Relaxed structures: Bi2SbGaS6

Hydrostatic pressure was applied to Bi2SbGaS6. The atoms and the lattice relaxed at each pressure.

Bi2SbGaS6 (R3m), unstable to distortion according to a learned potential, relaxed in HSE06+D3(BJ) (our DFT code):
{"group": "R3m", "cell": {"a": 3.816, "c": 53.577}, "sites": [["Bi", "3a", 0, 0, 0.2031], ["Bi", "3a", 0, 0, 0.7988], ["Ga", "3a", 0, 0, 0.3004], ["S", "3a", 0, 0, 0.104], ["S", "3a", 0, 0, 0.3883], ["S", "3a", 0, 0, 0.5008], ["S", "3a", 0, 0, 0.6151], ["S", "3a", 0, 0, 0.8977], ["S", "3a", 0, 0, 0.9963], ["Sb", "3a", 0, 0, 0.6955]]}

Bi2SbGaS6 (R3m), unstable to distortion according to a learned potential, relaxed in LDA (CP2K):
{"group": "R3m", "cell": {"a": 3.837, "c": 52.439}, "sites": [["Bi", "3a", 0, 0, 0.2037], ["Bi", "3a", 0, 0, 0.7984], ["Ga", "3a", 0, 0, 0.2997], ["S", "3a", 0, 0, 0.1023], ["S", "3a", 0, 0, 0.3899], ["S", "3a", 0, 0, 0.5008], ["S", "3a", 0, 0, 0.6137], ["S", "3a", 0, 0, 0.8995], ["S", "3a", 0, 0, 0.996], ["Sb", "3a", 0, 0, 0.6959]]}

Bi2SbGaS6 (R3m), at 1.5 GPa, relaxed in r2SCAN+D3(BJ) (our DFT code):
{"group": "R3m", "cell": {"a": 3.833, "c": 53.774}, "sites": [["Bi", "3a", 0, 0, 0.2034], ["Bi", "3a", 0, 0, 0.7989], ["Ga", "3a", 0, 0, 0.3001], ["S", "3a", 0, 0, 0.1039], ["S", "3a", 0, 0, 0.3883], ["S", "3a", 0, 0, 0.501], ["S", "3a", 0, 0, 0.6147], ["S", "3a", 0, 0, 0.8982], ["S", "3a", 0, 0, 0.9961], ["Sb", "3a", 0, 0, 0.6953]]}

Bi2SbGaS6 (R3m), at 1.5 GPa, relaxed in rVV10 (our DFT code):
{"group": "R3m", "cell": {"a": 3.915, "c": 53.55}, "sites": [["Bi", "3a", 0, 0, 0.2016], ["Bi", "3a", 0, 0, 0.796], ["Ga", "3a", 0, 0, 0.7009], ["S", "3a", 0, 0, 0.0039], ["S", "3a", 0, 0, 0.1008], ["S", "3a", 0, 0, 0.3868], ["S", "3a", 0, 0, 0.4989], ["S", "3a", 0, 0, 0.6103], ["S", "3a", 0, 0, 0.897], ["Sb", "3a", 0, 0, 0.3038]]}

Bi2SbGaS6 (R3m), at 1.5 GPa, relaxed in HSE06+D3(BJ) (our DFT code):
{"group": "R3m", "cell": {"a": 3.794, "c": 52.492}, "sites": [["Bi", "3a", 0, 0, 0.2037], ["Bi", "3a", 0, 0, 0.7983], ["Ga", "3a", 0, 0, 0.2999], ["S", "3a", 0, 0, 0.1028], ["S", "3a", 0, 0, 0.3892], ["S", "3a", 0, 0, 0.5008], ["S", "3a", 0, 0, 0.6142], ["S", "3a", 0, 0, 0.899], ["S", "3a", 0, 0, 0.9961], ["Sb", "3a", 0, 0, 0.6958]]}

Bi2SbGaS6 (R3m), at 1.5 GPa, relaxed in LDA (CP2K):
{"group": "R3m", "cell": {"a": 3.815, "c": 51.38}, "sites": [["Bi", "3a", 0, 0, 0.2043], ["Bi", "3a", 0, 0, 0.7979], ["Ga", "3a", 0, 0, 0.2993], ["S", "3a", 0, 0, 0.1011], ["S", "3a", 0, 0, 0.3908], ["S", "3a", 0, 0, 0.5008], ["S", "3a", 0, 0, 0.6128], ["S", "3a", 0, 0, 0.9008], ["S", "3a", 0, 0, 0.9958], ["Sb", "3a", 0, 0, 0.6962]]}

Bi2SbGaS6 (R3m), at 3 GPa, relaxed in r2SCAN+D3(BJ) (our DFT code):
{"group": "R3m", "cell": {"a": 3.812, "c": 52.843}, "sites": [["Bi", "3a", 0, 0, 0.2039], ["Bi", "3a", 0, 0, 0.7985], ["Ga", "3a", 0, 0, 0.2998], ["S", "3a", 0, 0, 0.1029], ["S", "3a", 0, 0, 0.3891], ["S", "3a", 0, 0, 0.501], ["S", "3a", 0, 0, 0.614], ["S", "3a", 0, 0, 0.8993], ["S", "3a", 0, 0, 0.996], ["Sb", "3a", 0, 0, 0.6956]]}

Bi2SbGaS6 (R3m), at 3 GPa, relaxed in rVV10 (our DFT code):
{"group": "R3m", "cell": {"a": 3.891, "c": 52.72}, "sites": [["Bi", "3a", 0, 0, 0.2044], ["Bi", "3a", 0, 0, 0.7981], ["Ga", "3a", 0, 0, 0.2989], ["S", "3a", 0, 0, 0.1021], ["S", "3a", 0, 0, 0.3904], ["S", "3a", 0, 0, 0.5011], ["S", "3a", 0, 0, 0.6126], ["S", "3a", 0, 0, 0.9001], ["S", "3a", 0, 0, 0.996], ["Sb", "3a", 0, 0, 0.6964]]}

Bi2SbGaS6 (R3m), at 3 GPa, relaxed in HSE06+D3(BJ) (our DFT code):
{"group": "R3m", "cell": {"a": 3.774, "c": 51.713}, "sites": [["Bi", "3a", 0, 0, 0.2042], ["Bi", "3a", 0, 0, 0.798], ["Ga", "3a", 0, 0, 0.2996], ["S", "3a", 0, 0, 0.102], ["S", "3a", 0, 0, 0.3898], ["S", "3a", 0, 0, 0.5008], ["S", "3a", 0, 0, 0.6136], ["S", "3a", 0, 0, 0.9], ["S", "3a", 0, 0, 0.996], ["Sb", "3a", 0, 0, 0.696]]}

Bi2SbGaS6 (R3m), at 3 GPa, relaxed in LDA (CP2K):
{"group": "R3m", "cell": {"a": 3.794, "c": 50.7}, "sites": [["Bi", "3a", 0, 0, 0.2048], ["Bi", "3a", 0, 0, 0.7976], ["Ga", "3a", 0, 0, 0.2991], ["S", "3a", 0, 0, 0.1003], ["S", "3a", 0, 0, 0.3914], ["S", "3a", 0, 0, 0.5008], ["S", "3a", 0, 0, 0.6122], ["S", "3a", 0, 0, 0.9018], ["S", "3a", 0, 0, 0.9956], ["Sb", "3a", 0, 0, 0.6964]]}

Bi2SbGaS6 (R3m), at 6 GPa, relaxed in r2SCAN+D3(BJ) (our DFT code):
{"group": "R3m", "cell": {"a": 3.774, "c": 51.558}, "sites": [["Bi", "3a", 0, 0, 0.2021], ["Bi", "3a", 0, 0, 0.7954], ["Ga", "3a", 0, 0, 0.7006], ["S", "3a", 0, 0, 0.0042], ["S", "3a", 0, 0, 0.0993], ["S", "3a", 0, 0, 0.3868], ["S", "3a", 0, 0, 0.499], ["S", "3a", 0, 0, 0.61], ["S", "3a", 0, 0, 0.8985], ["Sb", "3a", 0, 0, 0.3041]]}

Bi2SbGaS6 (R3m), at 6 GPa, relaxed in rVV10 (our DFT code):
{"group": "R3m", "cell": {"a": 3.848, "c": 51.551}, "sites": [["Bi", "3a", 0, 0, 0.2024], ["Bi", "3a", 0, 0, 0.7951], ["Ga", "3a", 0, 0, 0.7014], ["S", "3a", 0, 0, 0.0042], ["S", "3a", 0, 0, 0.0986], ["S", "3a", 0, 0, 0.3881], ["S", "3a", 0, 0, 0.4989], ["S", "3a", 0, 0, 0.6089], ["S", "3a", 0, 0, 0.8991], ["Sb", "3a", 0, 0, 0.3034]]}

Bi2SbGaS6 (R3m), at 6 GPa, relaxed in HSE06+D3(BJ) (our DFT code):
{"group": "R3m", "cell": {"a": 3.738, "c": 50.597}, "sites": [["Bi", "3a", 0, 0, 0.2024], ["Bi", "3a", 0, 0, 0.7952], ["Ga", "3a", 0, 0, 0.7007], ["S", "3a", 0, 0, 0.0042], ["S", "3a", 0, 0, 0.0987], ["S", "3a", 0, 0, 0.3872], ["S", "3a", 0, 0, 0.4991], ["S", "3a", 0, 0, 0.6094], ["S", "3a", 0, 0, 0.8993], ["Sb", "3a", 0, 0, 0.3038]]}

Bi2SbGaS6 (R3m), at 6 GPa, relaxed in LDA (CP2K):
{"group": "R3m", "cell": {"a": 3.756, "c": 49.741}, "sites": [["Bi", "3a", 0, 0, 0.2027], ["Bi", "3a", 0, 0, 0.7946], ["Ga", "3a", 0, 0, 0.7012], ["S", "3a", 0, 0, 0.0046], ["S", "3a", 0, 0, 0.097], ["S", "3a", 0, 0, 0.3886], ["S", "3a", 0, 0, 0.4991], ["S", "3a", 0, 0, 0.6079], ["S", "3a", 0, 0, 0.9008], ["Sb", "3a", 0, 0, 0.3035]]}
